Relaxed structures: Ti2MnIr2CuGa2

In Ti2MnIr2CuGa2, one Ga atom in 8 was replaced by Zn or Sn. All runs used one cell of 32 atoms, in which the atoms and the lattice relaxed.

Ti2MnIr2CuGa2 (P-4m2), relaxed in PBEsol:
{"group": "P-4m2", "cell": {"a": 4.207, "c": 6.068}, "sites": [["Cu", "1c", 0.5, 0.5, 0.5], ["Ga", "2g", 0, 0.5, 0.7512], ["Ir", "1b", 0.5, 0.5, 0], ["Ir", "1d", 0, 0, 0.5], ["Mn", "1a", 0, 0, 0], ["Ti", "2g", 0, 0.5, 0.2404]]}

Ti2MnIr2CuGa2 (P-4m2), relaxed in HSE06:
{"group": "P-4m2", "cell": {"a": 4.232, "c": 6.083}, "sites": [["Cu", "1c", 0.5, 0.5, 0.5], ["Ga", "2g", 0, 0.5, 0.7544], ["Ir", "1b", 0.5, 0.5, 0], ["Ir", "1d", 0, 0, 0.5], ["Mn", "1a", 0, 0, 0], ["Ti", "2g", 0, 0.5, 0.2382]]}

Ti2MnIr2CuGa2 (P-4m2), relaxed in HSE12s:
{"group": "P-4m2", "cell": {"a": 4.233, "c": 6.077}, "sites": [["Cu", "1c", 0.5, 0.5, 0.5], ["Ga", "2g", 0, 0.5, 0.7556], ["Ir", "1b", 0.5, 0.5, 0], ["Ir", "1d", 0, 0, 0.5], ["Mn", "1a", 0, 0, 0], ["Ti", "2g", 0, 0.5, 0.2382]]}

Zn substituting for Ga in Ti2MnIr2CuGa2 (P-4m2), 1 in 8, relaxed in r2SCAN:
32
Lattice="0 8.4557 0 -8.4452 0 0 4.2226 4.2278 6.0964" pbc="T T T"
Mn -4.223 0.008 0.004
Ir -6.333 2.114 0.003
Ir -2.112 2.114 0.003
Mn -4.223 4.22 0.004
Ir -6.34 6.342 0
Ir -2.106 6.342 0
Ti -4.223 6.342 1.444
Ti -4.223 2.114 1.471
Ti 0 2.114 1.471
Ga -6.333 4.227 1.507
Ga -2.112 4.227 1.507
Ti 0 6.342 1.456
Ga -6.333 8.457 1.507
Ga -2.112 8.457 1.507
Ir -4.223 4.232 3.049
Ir 0 4.248 3.036
Ir 0 8.435 3.036
Ir -4.223 8.451 3.049
Cu -6.325 6.342 3.051
Cu -2.12 6.342 3.051
Cu -2.097 10.57 3.059
Cu 2.097 10.57 3.059
Ti -2.102 4.223 4.638
Ti 2.102 4.223 4.638
Ga -4.223 6.342 4.59
Ga 0 6.342 4.591
Ti -2.102 8.461 4.638
Ti 2.102 8.461 4.638
Ga -4.223 10.57 4.584
Zn 0 10.57 4.573
Mn -4.223 4.234 6.091
Mn -4.223 8.45 6.091

Zn substituting for Ga in Ti2MnIr2CuGa2 (P-4m2), 1 in 8, relaxed in PBEsol:
32
Lattice="0 8.4093 0 -8.3984 0 0 4.1992 4.2047 6.0774" pbc="T T T"
Mn -4.199 0.008 0.004
Ir -6.298 2.102 0.004
Ir -2.101 2.102 0.004
Mn -4.199 4.197 0.004
Ti -4.199 6.307 1.439
Ti -4.199 2.102 1.468
Ti 0 2.102 1.467
Ga -6.298 4.205 1.509
Ga -2.1 4.205 1.509
Ti 0 6.307 1.452
Ga -6.298 8.409 1.509
Ga -2.1 8.409 1.509
Ir -4.199 4.21 3.04
Ir 0 4.223 3.028
Cu -6.29 6.307 3.041
Cu -2.109 6.307 3.041
Ir -4.199 8.404 3.04
Ir 0 8.391 3.028
Cu -2.085 10.512 3.051
Cu 2.085 10.512 3.051
Ti -2.089 4.2 4.622
Ti 2.089 4.2 4.622
Ga -4.199 6.307 4.57
Ga 0 6.307 4.569
Ti -2.089 8.414 4.622
Ti 2.089 8.414 4.622
Ga -4.199 10.512 4.562
Zn 0 10.512 4.554
Mn -4.199 4.21 6.072
Mn -4.199 8.404 6.072
Ir -2.105 10.512 6.076
Ir 2.105 10.512 6.076

Zn substituting for Ga in Ti2MnIr2CuGa2 (P-4m2), 1 in 8, relaxed in HSE06:
32
Lattice="0 8.4585 0 -8.45 0 0 4.225 4.2292 6.0961" pbc="T T T"
Mn -4.225 0.01 0.006
Ir -6.337 2.115 0.002
Ir -2.113 2.115 0.002
Mn -4.225 4.219 0.006
Ir -6.345 6.344 0.004
Ir -2.105 6.344 0.004
Ti -4.225 6.344 1.43
Ti 0 6.344 1.441
Ti -4.225 2.115 1.457
Ti 0 2.115 1.454
Ga -6.336 4.227 1.494
Ga -2.114 4.227 1.494
Ga -6.336 8.461 1.494
Ga -2.114 8.461 1.494
Ir -4.225 4.234 3.049
Ir 0 4.253 3.033
Ir 0 8.435 3.033
Ir -4.225 8.454 3.049
Cu -6.327 6.344 3.053
Cu -2.124 6.344 3.053
Cu -2.103 10.573 3.055
Cu 2.103 10.573 3.055
Ga -4.225 6.344 4.602
Ga 0 6.344 4.605
Ga -4.225 10.573 4.597
Zn 0 10.573 4.584
Ti -2.104 4.223 4.654
Ti 2.104 4.223 4.654
Ti -2.104 8.464 4.654
Ti 2.104 8.464 4.654
Mn -4.225 4.235 6.091
Mn -4.225 8.453 6.091

Zn substituting for Ga in Ti2MnIr2CuGa2 (P-4m2), 1 in 8, relaxed in HSE12s:
32
Lattice="0 8.4629 0 -8.4558 0 0 4.2279 4.2314 6.0886" pbc="T T T"
Mn -4.228 0.01 0.007
Ir -6.342 2.116 0.001
Ir -2.114 2.116 0.001
Mn -4.228 4.222 0.007
Ir -6.35 6.347 0.007
Ir -2.105 6.347 0.007
Ti 0 2.116 1.45
Ti -4.228 6.347 1.431
Ti 0 6.347 1.438
Ti -4.228 2.116 1.454
Ga -6.34 4.228 1.485
Ga -2.116 4.228 1.485
Ga -6.34 8.466 1.485
Ga -2.116 8.466 1.485
Ir -4.228 4.235 3.045
Ir 0 4.257 3.028
Ir 0 8.437 3.028
Ir -4.228 8.459 3.045
Cu -2.105 10.579 3.05
Cu 2.105 10.579 3.05
Cu -6.332 6.347 3.05
Cu -2.124 6.347 3.05
Ti -2.107 4.225 4.649
Ti 2.107 4.225 4.649
Ga -4.228 6.347 4.602
Ga 0 6.347 4.607
Ti -2.107 8.469 4.649
Ti 2.107 8.469 4.649
Ga -4.228 10.579 4.599
Zn 0 10.579 4.584
Mn -4.228 4.237 6.083
Mn -4.228 8.457 6.083

Sn substituting for Ga in Ti2MnIr2CuGa2 (P-4m2), 1 in 8, relaxed in r2SCAN:
32
Lattice="0 8.5022 0 -8.5056 0 0 4.2528 4.2511 6.1148" pbc="T T T"
Mn -4.253 0.027 0.027
Ir -6.392 2.126 0.001
Ir -2.114 2.126 0.001
Mn -4.253 4.224 0.027
Ir -6.405 6.377 0.035
Ir -2.101 6.377 0.035
Ti -4.253 2.126 1.448
Ti 0 2.126 1.461
Ga -6.376 4.249 1.519
Ga -2.129 4.249 1.519
Ti -4.253 6.377 1.511
Ti 0 6.377 1.474
Ga -6.376 8.505 1.519
Ga -2.129 8.505 1.519
Cu -6.291 2.126 3.007
Cu -2.215 2.126 3.007
Ir 0 4.31 3.032
Ir 0 8.443 3.032
Ir -4.253 4.25 3.064
Cu -2.114 6.377 3.057
Cu 2.114 6.377 3.057
Ir -4.253 8.503 3.064
Ti -2.155 4.265 4.646
Ti 2.155 4.265 4.646
Ga -4.253 6.377 4.592
Ga 0 6.377 4.617
Ti -2.155 8.488 4.646
Ti 2.155 8.488 4.646
Ga -4.253 10.628 4.612
Sn 0 10.628 4.56
Mn -4.253 4.259 6.112
Mn -4.253 8.495 6.112

Sn substituting for Ga in Ti2MnIr2CuGa2 (P-4m2), 1 in 8, relaxed in PBEsol:
32
Lattice="0 8.4559 0 -8.4617 0 0 4.2309 4.228 6.0932" pbc="T T T"
Mn -4.231 0.026 0.027
Ir -6.36 2.114 0.001
Ir -2.102 2.114 0.001
Mn -4.231 4.202 0.027
Ir -6.373 6.342 0.036
Ir -2.089 6.342 0.036
Ti -4.231 2.114 1.439
Ti 0 2.114 1.458
Ga -6.343 4.225 1.521
Ga -2.118 4.225 1.521
Ti -4.231 6.342 1.504
Ti 0 6.342 1.468
Ga -6.343 8.459 1.521
Ga -2.118 8.459 1.521
Cu -6.256 2.114 2.996
Cu -2.206 2.114 2.996
Ir 0 4.291 3.02
Cu -2.102 6.342 3.047
Cu 2.102 6.342 3.047
Ir 0 8.393 3.02
Ir -4.231 4.226 3.052
Ir -4.231 8.458 3.052
Sn 0 10.57 4.538
Ti -2.144 4.241 4.631
Ti 2.144 4.241 4.631
Ga -4.231 6.342 4.566
Ga 0 6.342 4.598
Ti -2.144 8.443 4.631
Ti 2.144 8.443 4.631
Ga -4.231 10.57 4.589
Mn -4.231 4.236 6.09
Mn -4.231 8.448 6.09

Sn substituting for Ga in Ti2MnIr2CuGa2 (P-4m2), 1 in 8, relaxed in HSE06:
32
Lattice="0 8.5025 0 -8.5031 0 0 4.2515 4.2512 6.1128" pbc="T T T"
Mn -4.252 0.025 0.025
Mn 0 0.006 -0.001
Ir -6.388 2.126 0.003
Ir -2.115 2.126 0.003
Mn -4.252 4.226 0.025
Mn 0 4.245 -0.001
Ir -6.399 6.377 0.03
Ir -2.104 6.377 0.03
Ti -4.252 2.126 1.44
Ti 0 2.126 1.449
Ga -6.375 4.251 1.504
Ga -2.128 4.251 1.504
Ti -4.252 6.377 1.498
Ti 0 6.377 1.46
Ga -6.375 8.503 1.504
Ga -2.128 8.503 1.504
Cu -6.296 2.126 3.009
Cu -2.207 2.126 3.009
Ir 0 4.302 3.035
Ir 0 8.451 3.035
Ir -4.252 4.252 3.064
Cu -2.114 6.377 3.055
Cu 2.114 6.377 3.055
Ir -4.252 8.502 3.064
Ga -4.252 6.377 4.607
Ga 0 6.377 4.626
Ga -4.252 10.628 4.623
Sn 0 10.628 4.566
Ti -2.153 4.266 4.657
Ti 2.153 4.266 4.657
Ti -2.153 8.487 4.657
Ti 2.153 8.487 4.657

Sn substituting for Ga in Ti2MnIr2CuGa2 (P-4m2), 1 in 8, relaxed in HSE12s:
32
Lattice="0 8.5058 0 -8.5036 0 0 4.2518 4.2529 6.1066" pbc="T T T"
Mn -4.252 0.025 0.025
Mn 0 0.005 0.001
Ir -6.387 2.126 0.005
Ir -2.116 2.126 0.005
Mn -4.252 4.228 0.025
Mn 0 4.248 0.001
Ir -6.398 6.379 0.027
Ir -2.106 6.379 0.027
Ti -4.252 2.126 1.442
Ti 0 2.126 1.449
Ga -6.376 4.254 1.495
Ga -2.127 4.254 1.495
Ti -4.252 6.379 1.496
Ti 0 6.379 1.457
Ga -6.376 8.505 1.495
Ga -2.127 8.505 1.495
Cu -6.299 2.126 3.008
Cu -2.205 2.126 3.008
Ir 0 4.301 3.034
Ir 0 8.458 3.034
Ir -4.252 4.254 3.061
Cu -2.113 6.379 3.052
Cu 2.113 6.379 3.052
Ir -4.252 8.504 3.061
Ga -4.252 6.379 4.611
Ga 0 6.379 4.626
Ga -4.252 10.632 4.624
Sn 0 10.632 4.565
Ti -2.152 4.269 4.651
Ti 2.152 4.269 4.651
Ti -2.152 8.489 4.651
Ti 2.152 8.489 4.651
